Relaxed structures from a DFT study of interstitial B in ZnTe (F-43m)

They can include metastable forms and reference structures, such as a clean host or a free molecule. Learned potentials proposed many of the starting structures, and made any amorphous part.

A periodic cell (BTe27Zn27, charge +1), relaxed in DD-RSH-CAM:
55
Lattice="9.1221 0 -9.1221 0 9.1221 -9.1221 9.1221 9.1221 0" pbc="T T T"
Zn 14.995 15.006 -18.211
Zn 17.303 17.285 -17.552
Te 10.525 10.532 -17.032
Te 13.502 13.495 -16.677
Te 16.015 16.047 -15.957
Zn 9.15 5.885 -14.971
Te 10.641 7.62 -13.715
Te 7.634 10.645 -13.714
Te 13.646 10.572 -13.682
Te 10.576 13.642 -13.675
Te 16.679 13.501 -13.513
Te 13.517 16.656 -13.517
Zn 9.147 9.146 -12.165
Zn 12.173 12.174 -12.178
Zn 6.066 6.055 -12.102
Te 10.744 4.679 -10.71
Te 7.616 7.615 -10.678
Te 4.687 10.748 -10.712
Te 10.639 17.037 -10.68
Te 13.793 7.651 -10.607
Te 17.042 10.622 -10.648
Te 10.659 10.657 -10.641
Te 13.658 13.66 -10.588
Te 7.658 13.802 -10.601
Zn 6.223 3.034 -9.157
Zn 9.187 6.149 -9.173
Zn 3.025 6.231 -9.158
Zn 6.142 9.19 -9.174
Zn 12.201 9.157 -9.134
Zn 9.155 12.205 -9.134
Te 7.667 4.615 -7.664
Te 4.616 7.667 -7.66
Te 10.698 7.624 -7.62
Te 13.79 10.642 -7.65
Te 7.628 10.697 -7.624
Te 10.634 13.798 -7.647
Zn 9.11 3.003 -6.199
Zn 3.166 3.176 -6.234
Zn 2.99 9.117 -6.201
Zn 12.105 6.049 -6.06
Zn 6.148 6.152 -6.141
Zn 9.187 9.19 -6.144
Zn 6.056 12.114 -6.059
Zn 5.863 0.053 -5.834
Te 10.754 10.756 -4.73
Te 4.643 4.639 -4.623
Te 7.666 7.672 -4.625
Zn 3.08 0.224 -3.086
Zn 0.223 3.068 -3.073
Zn 6.208 3.177 -3.095
Zn 3.17 6.203 -3.097
Zn 9.152 6.206 -3.043
Zn 6.202 9.162 -3.035
B 0.237 0.208 -0.357
Zn 3.001 3.001 -0.139
